Relaxed structures from a DFT study of interstitial N in Te (P3121)

They can include metastable forms and reference structures, such as a clean host or a free molecule. Learned potentials proposed many of the starting structures, and made any amorphous part.

A periodic cell (NTe117, charge +1), relaxed in r2SCAN+rVV10:
118
Lattice="11.1806 11.6192 5.9455 -11.1806 11.6192 -5.9455 -6.7084 11.6192 11.8911" pbc="T T T"
Te -9.766 11.446 -4.278
Te -5.07 8.774 -2
Te -9.529 16.541 -1.987
Te -5.093 16.548 -1.961
Te -7.305 12.662 -1.944
Te -0.566 22.166 -0.088
Te -5.074 6.72 -0.018
Te -0.601 6.703 -0.017
Te -7.28 10.584 0.028
Te -2.843 10.584 -0.016
Te -9.459 14.491 0.042
Te -5.061 14.489 0.027
Te -0.601 14.469 -0.011
Te -11.784 18.335 -0.026
Te -2.814 18.33 0.007
Te -7.314 18.353 0.024
Te -3.291 7.812 1.935
Te -12.162 15.408 1.938
Te -14.44 19.342 1.944
Te -9.997 19.359 1.946
Te -1.045 3.872 1.978
Te 3.427 3.884 1.973
Te 1.169 7.742 1.976
Te -5.491 11.633 1.991
Te -1.048 11.626 1.959
Te 3.417 11.615 1.978
Te -7.683 15.54 2.034
Te -3.249 15.509 1.995
Te 1.199 15.482 1.966
Te 3.454 19.309 1.968
Te -5.516 19.372 2.003
Te -1.024 19.371 1.983
Te -3.428 23.377 2.13
Te -2.8 5.057 3.838
Te -5.075 8.803 3.944
Te -0.633 8.79 3.936
Te 1.619 12.655 3.945
Te -9.577 16.487 3.934
Te 3.858 8.803 3.985
Te -7.271 12.681 3.976
Te -2.822 12.66 3.951
Te 6.106 12.656 3.991
Te -5.01 16.547 3.994
Te -0.575 16.527 3.956
Te 3.871 16.515 3.956
Te -11.795 20.347 3.963
Te -7.329 20.367 3.964
Te -2.799 20.419 3.957
Te 1.683 20.362 3.953
Te -5.381 24.268 4
Te -0.255 24.283 4.18
N -2.189 24.673 4.431
Te -2.875 26.039 5.683
Te -7.307 10.587 5.934
Te -2.846 10.585 5.927
Te 1.585 10.584 5.918
Te -9.554 14.425 5.944
Te 3.858 14.448 5.946
Te -0.598 14.461 5.941
Te -11.782 18.281 5.93
Te -7.32 18.303 5.939
Te -2.811 18.343 5.935
Te 1.654 18.313 5.946
Te -9.586 22.198 5.939
Te -5.152 22.188 5.942
Te -7.408 26.09 5.936
Te 6.153 10.629 6.028
Te -5.037 14.461 5.952
Te 8.336 14.451 5.959
Te -0.403 22.101 6.039
Te -14.057 22.212 5.97
Te -5.52 11.615 7.902
Te -1.069 11.606 7.913
Te 3.369 11.598 7.915
Te -7.769 15.481 7.917
Te -3.263 15.488 7.94
Te 1.187 15.489 7.924
Te 5.622 15.502 7.926
Te -10.005 19.339 7.915
Te -5.527 19.339 7.916
Te -1.043 19.348 7.94
Te 3.43 19.36 7.93
Te -7.801 23.231 7.915
Te -3.329 23.237 7.872
Te -10.032 27.125 7.941
Te -5.615 27.095 7.912
Te 1.288 23.233 8.008
Te -12.214 23.27 7.986
Te -2.791 28.058 9.839
Te 1.588 12.646 9.903
Te -7.302 12.655 9.871
Te -2.855 12.701 9.878
Te -9.549 16.499 9.909
Te -5.077 16.545 9.909
Te -0.598 16.533 9.91
Te 3.837 16.549 9.895
Te -7.315 20.383 9.893
Te -2.847 20.405 9.905
Te 1.645 20.394 9.923
Te -9.582 24.282 9.894
Te -5.078 24.263 9.874
Te -0.585 24.253 9.916
Te -7.327 28.174 9.925
Te -5.048 31.986 9.882
Te -5.057 14.472 11.869
Te -0.618 14.47 11.893
Te 1.627 18.333 11.903
Te 6.113 18.34 11.862
Te -2.843 18.351 11.898
Te -5.063 22.206 11.872
Te -0.607 22.195 11.903
Te -2.827 26.052 11.875
Te -5.032 29.916 11.863
Te -1.074 19.374 13.887
Te 3.402 19.383 13.879
Te 1.169 23.239 13.883
Te -1.054 27.09 13.867
Te 1.625 20.422 15.868

A periodic cell (NTe117, atomic moments summing to 0.6 μB), relaxed in r2SCAN+rVV10:
118
Lattice="11.1806 11.6192 5.9455 -11.1806 11.6192 -5.9455 -6.7084 11.6192 11.8911" pbc="T T T"
Te -9.981 11.624 -3.946
Te -5.074 8.757 -1.96
Te -9.561 16.534 -1.965
Te -5.071 16.547 -1.973
Te -7.353 12.673 -1.945
Te -5.066 6.676 -0.001
Te -0.588 6.67 0.005
Te -7.305 10.584 0.012
Te -2.847 10.568 0.034
Te -9.566 14.474 0.017
Te -5.083 14.477 0.007
Te -0.577 14.471 0.012
Te -11.76 18.336 0.019
Te -7.297 18.363 0.011
Te -2.828 18.35 -0.003
Te -0.56 22.196 0.005
Te 3.452 11.603 1.916
Te -1.042 3.846 1.992
Te 3.409 3.877 2.009
Te -3.267 7.714 1.968
Te 1.185 7.731 1.974
Te -5.523 11.617 1.988
Te -1.043 11.604 1.981
Te -12.234 15.481 1.979
Te -7.773 15.499 1.987
Te -3.28 15.496 1.976
Te 1.206 15.514 1.988
Te -14.424 19.364 1.986
Te -9.977 19.385 1.993
Te -5.551 19.385 2.021
Te -1.044 19.357 1.985
Te 3.431 19.385 1.981
Te -3.218 23.226 1.967
N -8.859 22.718 3.108
Te -0.624 8.75 3.948
Te 3.897 8.776 3.932
Te 6.191 12.631 3.905
Te 1.654 12.653 3.864
Te 3.879 16.551 3.948
Te -5.087 24.223 3.914
Te -2.837 4.892 3.963
Te -5.027 8.765 3.969
Te -7.304 12.649 3.966
Te -2.818 12.648 3.967
Te -9.556 16.535 3.965
Te -5.066 16.52 3.96
Te -0.59 16.514 3.981
Te -11.759 20.41 3.984
Te -7.386 20.405 3.996
Te -2.831 20.389 3.966
Te 1.644 20.392 3.974
Te -0.604 24.263 3.98
Te -9.568 24.184 4.276
Te 1.67 10.527 5.736
Te 6.305 10.549 5.843
Te -7.27 10.569 5.935
Te -9.533 14.463 5.938
Te -5.053 14.459 5.946
Te 3.874 14.455 5.927
Te -11.794 18.321 5.937
Te -7.302 18.337 5.947
Te -2.834 18.325 5.947
Te 1.663 18.312 5.946
Te -5.105 22.192 5.931
Te -2.847 26.072 5.946
Te -2.789 10.598 5.96
Te -0.575 14.444 5.954
Te 8.371 14.424 5.953
Te -14.009 22.213 5.964
Te -0.598 22.191 5.956
Te -7.292 26.038 5.953
Te -9.645 22.12 6.224
Te 3.577 11.577 7.577
Te -5.502 11.614 7.926
Te -7.747 15.478 7.923
Te -3.275 15.49 7.93
Te 1.202 15.451 7.944
Te 5.666 15.459 7.919
Te -1.04 19.344 7.925
Te 3.455 19.336 7.923
Te -5.525 19.361 7.937
Te -3.303 23.212 7.899
Te 1.19 23.224 7.929
Te -5.503 27.109 7.947
Te -1.031 11.624 7.957
Te -10.008 19.289 7.963
Te -7.777 23.221 8.049
Te -12.259 23.251 7.985
Te -10 27.114 7.952
Te -7.285 12.641 9.911
Te -2.828 12.653 9.92
Te -9.53 16.489 9.92
Te -5.065 16.512 9.912
Te -0.585 16.519 9.904
Te 3.889 16.484 9.912
Te -7.313 20.369 9.934
Te -2.818 20.383 9.911
Te 1.67 20.369 9.9
Te -5.062 24.272 9.89
Te -0.599 24.257 9.899
Te -7.291 28.148 9.919
Te -2.827 28.157 9.915
Te -5.047 32.023 9.901
Te -9.568 24.285 9.989
Te -5.058 14.454 11.9
Te -0.638 14.499 11.932
Te -2.82 18.324 11.894
Te 1.683 18.306 11.875
Te 6.165 18.316 11.895
Te -5.063 22.194 11.858
Te -0.561 22.187 11.87
Te -2.827 26.088 11.885
Te -5.053 29.969 11.89
Te 3.481 19.324 13.843
Te 1.257 23.22 13.818
Te -1.013 19.339 13.861
Te -1.048 27.111 13.87
Te 1.698 20.384 15.813

A periodic cell (NTe117, charge -1), relaxed in r2SCAN+rVV10:
118
Lattice="11.1806 11.6192 5.9455 -11.1806 11.6192 -5.9455 -6.7084 11.6192 11.8911" pbc="T T T"
Te -9.987 11.594 -3.971
Te -5.071 8.737 -1.977
Te -7.327 12.608 -1.989
Te -9.507 16.528 -1.953
Te -5.058 16.5 -1.984
Te -0.822 14.222 -0.152
Te -5.022 6.669 0.047
Te -0.558 6.723 0.049
Te -2.939 10.441 0.013
Te -7.313 10.546 0.013
Te -5.065 14.417 -0.009
Te -9.489 14.453 0.029
Te -11.742 18.34 0.033
Te -7.265 18.348 0.024
Te -2.823 18.299 0.006
Te -0.606 22.175 0.004
N 0.718 14.17 1.06
Te -3.183 15.416 1.894
Te -1.001 3.872 2.02
Te 3.438 3.855 2.001
Te -3.253 7.728 2.036
Te 1.215 7.762 2.033
Te -1.141 11.495 1.967
Te -5.526 11.586 1.991
Te 3.456 11.633 2.012
Te -12.169 15.487 2.013
Te -7.686 15.493 2.008
Te -14.487 19.329 2.009
Te -1.046 19.346 1.996
Te 3.426 19.344 1.998
Te -9.962 19.383 1.999
Te -5.481 19.377 2.005
Te -3.243 23.257 2.008
Te 1.462 15.609 2.158
Te -2.781 4.91 4.004
Te -5.07 8.762 3.991
Te -0.578 8.809 4.001
Te 3.921 8.804 3.981
Te -2.846 12.606 3.958
Te -7.29 12.653 3.975
Te 1.706 12.704 3.984
Te 6.171 12.673 3.979
Te -9.488 16.548 3.976
Te -4.986 16.511 3.951
Te -0.543 16.545 3.983
Te 4.116 16.612 4.048
Te -11.79 20.401 3.959
Te -7.28 20.419 3.981
Te -2.828 20.406 3.975
Te 1.642 20.39 3.976
Te -5.032 24.291 3.994
Te -0.563 24.267 3.983
Te -11.758 18.333 5.948
Te -14.101 22.144 5.899
Te -9.572 22.167 5.919
Te -2.863 10.541 5.961
Te -7.3 10.582 5.96
Te 1.675 10.612 5.953
Te 6.151 10.61 5.969
Te -9.479 14.473 5.959
Te -5.052 14.463 5.951
Te -0.585 14.464 5.965
Te 3.957 14.485 5.974
Te 8.396 14.467 5.976
Te -2.881 18.321 5.954
Te 1.649 18.308 5.963
Te -7.301 18.358 5.971
Te -5.053 22.219 5.993
Te -0.589 22.19 5.973
Te -7.3 26.063 5.956
Te -2.777 26.07 5.985
Te -5.511 11.624 7.932
Te -1.068 11.588 7.928
Te 3.449 11.638 7.937
Te -7.683 15.507 7.942
Te -3.267 15.504 7.939
Te 1.184 15.488 7.939
Te -9.966 19.366 7.928
Te -1.078 19.357 7.936
Te 3.432 19.351 7.944
Te -12.285 23.156 7.884
Te -7.838 23.199 7.936
Te 1.203 23.22 7.946
Te -9.999 27.066 7.921
Te -5.521 27.074 7.934
Te 5.717 15.498 7.972
Te -5.518 19.383 7.961
Te -3.279 23.258 7.974
Te -9.757 24.109 9.84
Te -2.856 12.636 9.896
Te 1.628 12.645 9.903
Te -7.281 12.651 9.916
Te -9.453 16.548 9.937
Te -5.049 16.535 9.926
Te -0.596 16.533 9.918
Te 3.886 16.528 9.92
Te -7.303 20.411 9.944
Te -2.828 20.415 9.938
Te 1.648 20.401 9.92
Te -5.088 24.278 9.95
Te -0.557 24.29 9.942
Te -7.326 28.053 9.927
Te -2.785 28.129 9.946
Te -5.114 31.915 9.922
Te -5.055 14.448 11.906
Te -0.618 14.439 11.888
Te -2.816 18.332 11.915
Te 1.673 18.339 11.911
Te 6.109 18.297 11.91
Te -5.039 22.222 11.931
Te -0.554 22.21 11.918
Te -2.676 26.091 11.942
Te -5.086 29.81 11.988
Te -1.014 19.356 13.889
Te 3.475 19.372 13.89
Te 1.243 23.237 13.89
Te -0.879 27.142 13.901
Te 1.666 20.385 15.868

A periodic cell (NTe54, charge -1), relaxed in r2SCAN+rVV10:
55
Lattice="-13.4167 0 0 -6.7084 -11.6192 0 -6.7084 3.8731 11.8911" pbc="T T T"
Te -18.483 -8.839 0.018
Te -7.309 -4.944 0.037
Te -9.553 -1.105 0.007
Te -16.417 -5.002 0.279
Te -3.207 0.012 1.911
Te -16.671 -7.819 2.03
Te -12.286 -7.699 1.95
Te -7.752 -7.711 1.996
Te -14.445 -3.899 2.028
Te -10.011 -3.899 1.969
Te -7.785 -0.07 1.992
Te -12.238 -0.029 1.954
Te -5.569 -3.821 2.052
Te -14.026 -6.659 3.947
Te -9.518 -6.648 3.932
Te -11.788 -2.852 3.935
Te -7.366 -2.728 3.948
Te -13.954 1.012 3.936
Te -4.94 1.06 3.865
Te -18.46 -6.728 3.969
Te -16.203 -2.805 3.965
Te -9.523 1.001 3.958
Te -18.25 -1.066 5.788
Te -22.925 -8.766 5.939
Te -18.462 -8.813 5.98
Te -14.013 -8.779 5.954
Te -20.731 -4.862 6.006
Te -16.269 -4.912 5.99
Te -11.767 -4.93 5.957
Te -13.916 -1.071 5.97
Te -9.468 -1.067 5.959
Te -7.391 -0.005 7.65
Te -21.17 -7.704 7.932
Te -12.214 -7.694 7.918
Te -14.423 -3.865 7.935
Te -16.522 -0.004 7.864
Te -16.704 -7.702 7.969
Te -19.105 -3.779 8.031
Te -9.93 -3.838 7.965
Te -12.114 0.029 8.022
N -8.206 -0.406 9.429
Te -18.334 0.99 9.792
Te -22.92 -6.676 9.881
Te -13.976 -6.708 9.887
Te -18.499 -6.609 9.864
Te -11.75 -2.851 9.919
Te -16.203 -2.815 9.884
Te -13.97 1.032 9.9
Te -20.997 -2.51 10.001
Te -9.63 0.884 10.145
Te -18.508 -1.099 11.849
Te -20.784 -4.907 11.873
Te -16.241 -4.901 11.886
Te -20.719 2.746 11.857
Te -11.772 2.853 11.865

A periodic cell (NTe117, charge +1), relaxed in r2SCAN+rVV10:
118
Lattice="11.1806 11.6192 5.9455 -11.1806 11.6192 -5.9455 -6.7084 11.6192 11.8911" pbc="T T T"
Te -10.057 11.581 -3.98
Te -5.06 8.778 -1.962
Te -7.381 12.597 -2.032
Te -5.105 16.445 -1.972
Te -9.564 16.504 -1.986
Te -5.334 14.275 -0.112
Te -5.069 6.704 0.022
Te -0.603 6.684 0.012
Te -7.341 10.529 -0.006
Te -2.817 10.539 0.025
Te -9.597 14.416 -0.008
Te -2.681 18.179 -0.005
Te -11.776 18.296 0.008
Te -7.333 18.286 -0.002
Te -0.669 22.174 -0.038
Te -0.822 14.904 0.129
N -2.274 16.105 0.883
Te -1.055 3.848 1.989
Te 3.397 3.823 1.98
Te -3.273 7.716 2.006
Te 1.19 7.716 1.99
Te -5.566 11.568 1.982
Te -1.025 11.559 2
Te 3.431 11.589 2.01
Te -12.234 15.466 1.996
Te -7.829 15.46 1.969
Te -14.475 19.31 2.011
Te -5.534 19.333 1.954
Te -10.004 19.351 1.984
Te -1 19.388 1.979
Te 3.452 19.378 2.003
Te -3.297 23.22 1.97
Te -3.604 15.096 2.057
Te 1.269 15.576 2.085
Te -7.335 12.661 3.949
Te 6.105 12.68 3.941
Te -7.283 20.438 3.908
Te -2.824 20.4 3.944
Te -2.843 4.899 3.975
Te -5.066 8.756 3.983
Te -0.6 8.751 3.975
Te 3.863 8.753 3.977
Te -2.801 12.487 4.029
Te 1.644 12.647 3.976
Te -9.576 16.527 3.968
Te -0.625 16.51 3.97
Te 3.89 16.538 3.987
Te -11.781 20.402 3.959
Te 1.642 20.404 3.977
Te -5.075 24.277 3.958
Te -0.65 24.262 3.958
Te -5.262 16.701 4.124
Te -7.311 10.589 5.939
Te 6.108 10.579 5.921
Te -11.8 18.326 5.948
Te -7.253 18.317 5.912
Te -14.031 22.187 5.941
Te -2.813 10.467 6.016
Te 1.625 10.565 5.952
Te -9.553 14.449 5.955
Te -0.604 14.447 5.96
Te 8.339 14.441 5.955
Te -5.105 14.539 5.985
Te 3.882 14.452 5.966
Te -2.814 18.345 5.958
Te 1.628 18.324 5.955
Te -9.523 22.195 5.958
Te -5.06 22.216 5.961
Te -0.659 22.199 5.977
Te -7.306 26.07 5.955
Te -2.835 26.058 5.958
Te -5.532 11.63 7.909
Te 3.423 11.594 7.933
Te -7.762 15.498 7.936
Te 1.178 15.484 7.932
Te 5.67 15.485 7.939
Te -10.009 19.338 7.932
Te 3.418 19.341 7.937
Te -1.026 19.35 7.942
Te -12.241 23.21 7.921
Te -3.292 23.238 7.948
Te 1.161 23.214 7.947
Te -10.024 27.06 7.938
Te -5.525 27.119 7.91
Te -1.038 11.594 7.96
Te -3.295 15.496 7.96
Te -5.469 19.353 7.951
Te -7.747 23.218 7.952
Te -7.312 28.441 9.764
Te -2.849 12.643 9.909
Te -7.336 12.66 9.891
Te 1.641 12.653 9.918
Te -9.559 16.524 9.925
Te -5.091 16.518 9.934
Te -0.611 16.504 9.919
Te 3.872 16.52 9.913
Te -7.292 20.367 9.912
Te -2.84 20.36 9.933
Te 1.626 20.382 9.92
Te -9.549 24.221 9.927
Te -0.613 24.259 9.925
Te -2.839 28.131 9.928
Te -5.074 32.044 9.91
Te -5.098 24.239 9.96
Te -5.105 14.417 11.893
Te -0.607 14.405 11.897
Te -2.817 18.3 11.926
Te 1.607 18.306 11.906
Te 6.104 18.293 11.918
Te -5.062 22.16 11.923
Te -0.605 22.192 11.909
Te -2.846 26.071 11.914
Te -5.043 29.994 11.921
Te -1.023 19.338 13.922
Te 3.363 19.415 13.883
Te 1.179 23.28 13.856
Te -1.045 27.11 13.884
Te 1.542 20.439 15.929

A periodic cell (NTe54, charge +1), relaxed in r2SCAN+rVV10:
55
Lattice="-13.4167 0 0 -6.7084 -11.6192 0 -6.7084 3.8731 11.8911" pbc="T T T"
Te -18.544 -8.871 0.043
Te -14.01 -8.822 0.011
Te -9.598 -8.834 0.017
Te -9.535 -1.08 0.019
Te -11.707 -4.955 0.062
Te -14.053 -1.049 0.069
Te -5.486 -3.958 1.915
Te -9.861 -3.92 1.852
Te -7.69 0 1.941
Te -16.724 -7.76 1.99
Te -7.807 -7.761 1.984
Te -12.224 -7.737 2.003
Te -14.542 -3.887 1.987
Te -3.346 -0.027 1.959
Te -12.29 0.011 2.071
Te -9.545 -6.661 3.941
Te -16.347 -2.891 3.909
Te -7.243 -2.944 3.872
Te -5.069 1.045 3.921
Te -14.124 1.099 3.932
Te -9.397 1.153 3.864
Te -18.498 -6.762 3.959
Te -13.992 -6.685 3.952
Te -11.714 -2.605 4.414
Te -9.111 -0.996 5.825
N -11.116 -1.364 5.916
Te -18.491 -1.065 5.94
Te -14.371 -1.051 5.938
Te -18.51 -8.877 5.954
Te -13.994 -8.768 5.98
Te -9.584 -8.774 5.957
Te -20.726 -4.993 5.971
Te -16.32 -5.006 5.958
Te -11.736 -4.986 6.127
Te -12.301 -0.233 7.69
Te -21.17 -7.777 7.943
Te -16.736 -7.778 7.931
Te -18.937 -3.894 7.939
Te -14.534 -3.917 7.901
Te -16.702 0.002 7.923
Te -12.215 -7.761 7.994
Te -9.943 -3.906 7.984
Te -7.589 0.17 8.181
Te -13.966 0.974 9.79
Te -22.908 -6.726 9.921
Te -18.505 -6.735 9.875
Te -14.023 -6.71 9.917
Te -11.782 -2.863 9.925
Te -20.672 -2.848 9.913
Te -16.292 -2.834 9.904
Te -18.513 1.057 9.906
Te -9.55 1.076 9.939
Te -14.044 -1.105 11.834
Te -22.98 -1.11 11.885
Te -11.854 2.734 11.853

A periodic cell (NTe54, atomic moments summing to 0.6 μB), relaxed in r2SCAN+rVV10:
55
Lattice="-13.4167 0 0 -6.7084 -11.6192 0 -6.7084 3.8731 11.8911" pbc="T T T"
Te -11.791 -4.936 0.05
Te -9.563 -1.081 0.024
Te -5.089 -1.021 0.016
Te -16.286 -4.921 0.051
Te -7.348 -4.902 0.073
Te -14.051 -1.085 0.058
Te -16.678 -7.695 1.884
Te -7.733 -7.754 1.96
Te -12.243 -7.744 1.989
Te -14.463 -3.851 2.026
Te -5.545 -3.775 2.014
Te -12.236 -0.055 2.017
Te -7.721 0.026 2.016
Te -3.282 0.032 1.992
Te -10.006 -3.896 2.056
Te -18.447 -6.678 3.867
Te -14.014 -6.721 3.931
Te -9.505 -6.723 3.921
Te -9.511 1.05 3.896
Te -5.074 1.056 3.949
Te -11.771 -2.886 4.017
Te -16.256 -2.82 3.956
Te -7.342 -2.784 3.991
Te -14.015 1.016 3.956
Te -14.095 -8.88 5.943
Te -22.967 -8.84 5.939
Te -18.443 -8.731 5.881
Te -11.818 -5.103 5.945
Te -20.669 -4.971 5.919
Te -14.191 -1.044 5.931
Te -16.264 -4.935 5.971
Te -5.119 -1.05 5.967
Te -9.778 -1.102 6.354
Te -21.179 -7.775 7.928
Te -12.28 -7.78 7.932
Te -16.673 -7.689 7.928
Te -9.863 -4.193 7.885
Te -18.923 -3.85 7.928
Te -14.462 -3.819 7.942
N -11.147 -1.244 7.894
Te -12.477 0.273 7.886
Te -16.754 0.035 7.962
Te -7.735 0.123 8.047
Te -11.542 -2.774 9.63
Te -22.978 -6.664 9.847
Te -18.46 -6.673 9.87
Te -13.99 -6.697 9.895
Te -20.683 -2.827 9.877
Te -16.233 -2.806 9.896
Te -18.489 1.081 9.932
Te -9.538 1.103 9.929
Te -14.306 1.203 10.23
Te -11.779 -4.898 11.785
Te -20.73 -4.946 11.883
Te -16.249 -4.935 11.889

A periodic cell (NTe54, charge -1), relaxed in r2SCAN+rVV10:
55
Lattice="-13.4167 0 0 -6.7084 -11.6192 0 -6.7084 3.8731 11.8911" pbc="T T T"
Te -13.996 -8.848 0.037
Te -9.529 -8.822 0.026
Te -11.787 -4.947 0.013
Te -7.321 -4.916 0.006
Te -13.943 -1.104 -0.001
Te -5.128 -8.808 0.058
Te -9.424 -1.029 0.107
Te -7.406 -0.05 1.915
Te -3.109 -0.049 1.948
Te -12.221 -7.758 1.992
Te -16.827 -7.667 2.045
Te -7.753 -7.727 1.997
Te -14.474 -3.885 1.964
Te -10.002 -3.887 1.999
Te -5.51 -3.842 1.959
Te -12.128 0.019 2.064
N -14.887 -10.327 3.138
Te -7.289 -2.667 3.831
Te -13.979 -6.705 3.924
Te -11.791 -2.864 3.938
Te -16.222 -2.836 3.934
Te -4.831 1.016 3.922
Te -9.515 -6.722 3.966
Te -18.577 -6.545 3.959
Te -13.988 1.012 3.951
Te -9.849 1.165 4.142
Te -13.982 -8.824 5.921
Te -18.441 -1.062 5.943
Te -9.648 -1.059 5.93
Te -22.907 -8.839 5.982
Te -11.805 -4.966 5.964
Te -16.266 -4.927 5.957
Te -7.362 -4.842 5.955
Te -14.021 -1.078 5.974
Te -18.677 -8.626 6.051
Te -12.233 -7.78 7.914
Te -16.724 -7.723 7.922
Te -18.982 -3.855 7.934
Te -14.476 -3.877 7.94
Te -10.015 -3.927 7.939
Te -7.812 -0.031 7.89
Te -21.15 -7.731 7.992
Te -16.696 -0.021 7.961
Te -12.238 0.002 7.951
Te -22.942 -6.764 9.949
Te -13.997 -6.767 9.882
Te -18.431 -6.708 9.922
Te -20.731 -2.855 9.909
Te -11.79 -2.882 9.885
Te -16.233 -2.836 9.895
Te -18.495 1.034 9.896
Te -9.557 1.033 9.857
Te -14.007 1.069 9.889
Te -11.62 2.725 11.824
Te -9.592 -1.067 11.884

A periodic cell (NTe54, charge +1), relaxed in HSE06:
55
Lattice="-13.4167 0 0 -6.7084 -11.6192 0 -6.7084 3.8731 11.8911" pbc="T T T"
Te -14.053 -8.769 0.021
Te -16.256 -4.897 0.04
Te -7.271 -4.937 0.018
Te -9.677 -0.997 0.07
Te -5.079 -0.997 0.104
Te -11.956 -0.19 1.632
Te -10.038 -3.869 1.937
Te -7.793 -7.768 1.966
Te -16.734 -7.732 1.997
Te -12.332 -7.732 2.001
Te -14.515 -3.86 2.004
Te -5.569 -3.884 2.013
Te -7.817 0.036 2.099
Te -3.497 0.14 2.128
Te -9.466 -6.615 3.825
Te -18.474 -6.745 3.942
Te -11.723 -2.869 3.919
Te -14.037 -6.707 3.953
Te -16.211 -2.851 3.969
Te -7.324 -2.913 3.953
Te -9.579 1.023 4.025
Te -5.4 0.973 3.972
Te -13.72 1.013 4.162
N -15.64 1.434 4.419
Te -9.594 -8.834 5.674
Te -11.762 -4.901 5.937
Te -18.473 -8.756 6.019
Te -14.132 -8.75 5.974
Te -20.728 -4.95 5.954
Te -16.255 -4.897 5.972
Te -5.227 -1.107 5.961
Te -9.577 -1.029 6.013
Te -13.82 -1.084 6.051
Te -16.83 -0.05 7.847
Te -21.206 -7.822 7.943
Te -12.32 -7.768 7.899
Te -19.015 -3.887 7.944
Te -10.027 -3.891 7.923
Te -16.755 -7.685 8.015
Te -14.505 -3.91 7.955
Te -12.195 0.038 8.028
Te -7.838 0.016 7.975
Te -22.962 -6.717 9.818
Te -18.507 0.968 9.833
Te -18.556 -6.743 9.91
Te -13.937 -6.74 9.89
Te -20.729 -2.871 9.895
Te -16.239 -2.876 9.886
Te -11.727 -2.86 9.9
Te -14.006 0.977 9.937
Te -9.531 1.041 9.946
Te -20.667 2.784 11.823
Te -25.13 -4.906 11.868
Te -16.272 -4.904 11.889
Te -18.519 -1.04 11.868

A periodic cell (NTe54, net moment 1 μB), relaxed in HSE06:
55
Lattice="-13.4167 0 0 -6.7084 -11.6192 0 -6.7084 3.8731 11.8911" pbc="T T T"
Te -18.455 -8.771 0.033
Te -9.501 -8.736 0.001
Te -16.214 -4.857 0.042
Te -11.74 -4.881 0.023
Te -7.289 -4.86 0.017
Te -13.942 -0.997 0.042
Te -7.638 -0.076 1.652
Te -16.718 -7.752 2.009
Te -12.256 -7.724 1.967
Te -7.784 -7.709 1.986
Te -5.543 -3.852 2.001
Te -14.465 -3.848 2.014
Te -10.012 -3.847 2.008
Te -12.223 0.028 2.022
Te -3.255 0.036 1.968
N -8.934 -0.51 3.106
Te -18.432 -6.708 3.94
Te -13.956 -6.732 3.94
Te -9.514 -6.71 3.929
Te -7.279 -2.86 3.938
Te -5.043 1 3.892
Te -16.187 -2.832 3.957
Te -11.737 -2.846 3.968
Te -13.956 1.032 3.96
Te -9.569 0.992 4.266
Te -9.547 -8.772 5.923
Te -20.689 -4.87 5.94
Te -5.061 -1.017 5.926
Te -13.948 -8.766 5.96
Te -18.465 -8.711 5.985
Te -16.211 -4.869 5.957
Te -11.761 -4.896 5.966
Te -13.969 -1.002 5.975
Te -9.626 -1.021 6.195
Te -21.213 -7.774 7.892
Te -16.672 -7.707 7.912
Te -12.224 -7.72 7.943
Te -18.957 -3.82 7.921
Te -14.484 -3.842 7.941
Te -16.752 0.019 7.912
Te -10.038 -3.906 7.975
Te -12.253 0.023 7.969
Te -7.781 0.025 8.002
Te -18.385 -6.688 9.847
Te -22.923 -6.779 9.855
Te -13.947 -6.718 9.903
Te -11.741 -2.859 9.919
Te -20.666 -2.807 9.884
Te -16.205 -2.825 9.888
Te -18.48 1.011 9.872
Te -14.012 1.046 9.892
Te -9.484 1.065 9.946
Te -16.212 2.743 11.735
Te -11.617 2.883 11.809
Te -20.694 -4.861 11.873

A periodic cell (NTe54, charge -1), relaxed in HSE06:
55
Lattice="-13.4167 0 0 -6.7084 -11.6192 0 -6.7084 3.8731 11.8911" pbc="T T T"
Te -13.994 -8.785 0.01
Te -9.583 -8.731 0.027
Te -16.273 -4.948 0.012
Te -11.781 -4.905 0.002
Te -13.972 -1.143 0.027
Te -4.97 -1.041 0.014
Te -5.108 -8.758 0.06
Te -12.006 -0.247 1.817
Te -16.756 -7.726 2.001
Te -12.286 -7.73 1.999
Te -7.934 -7.593 2.019
Te -14.532 -3.918 1.994
Te -10.067 -3.854 1.976
Te -5.587 -3.875 1.966
Te -7.634 -0.024 1.957
Te -3.227 0.06 2.056
N -19.384 -10.338 2.816
Te -11.828 -2.732 3.847
Te -16.242 -2.881 3.938
Te -7.277 -2.847 3.936
Te -9.367 0.969 3.902
Te -14.001 -6.755 3.966
Te -18.464 -6.72 3.952
Te -9.661 -6.578 3.967
Te -5.027 1.017 3.962
Te -20.91 -10.295 4.053
Te -18.501 -8.763 5.948
Te -9.493 -1.053 5.917
Te -14.028 -0.85 5.874
Te -13.985 -8.824 5.97
Te -9.697 -8.638 6.011
Te -16.232 -4.913 5.953
Te -11.838 -4.855 5.963
Te -7.326 -4.875 5.954
Te -18.455 -1.029 5.961
Te -16.721 -7.768 7.92
Te -21.248 -7.708 7.901
Te -18.977 -3.871 7.932
Te -14.494 -3.892 7.923
Te -10.082 -3.885 7.939
Te -16.716 0.019 7.927
Te -12.267 0.002 7.889
Te -7.805 -0.032 7.935
Te -12.275 -7.772 7.968
Te -13.976 1.049 9.849
Te -18.432 -6.778 9.886
Te -13.997 -6.842 9.935
Te -22.908 -6.73 9.906
Te -20.702 -2.865 9.887
Te -16.233 -2.867 9.867
Te -11.789 -2.889 9.915
Te -18.438 1.015 9.886
Te -9.559 0.962 9.88
Te -15.998 2.772 11.799
Te -14.062 -0.99 11.884
